Relaxed structures: MnFe2PtNi2

In MnFe2PtNi2, every Pt atom was replaced by Co or Pd. Each began in the structure of MnFe2PtNi2, and the atoms and the lattice relaxed within its symmetry.

MnFe2CoNi2 (Pmmm), held on the lattice of MnFe2PtNi2, spin-polarized, relaxed in PBEsol (VASP):
{"group": "Pmmm", "cell": {"a": 2.61, "b": 3.566, "c": 7.715}, "sites": [["Co", "1f", 0.5, 0.5, 0], ["Fe", "2q", 0, 0, 0.1598], ["Mn", "1c", 0, 0, 0.5], ["Ni", "2t", 0.5, 0.5, 0.3291]]}
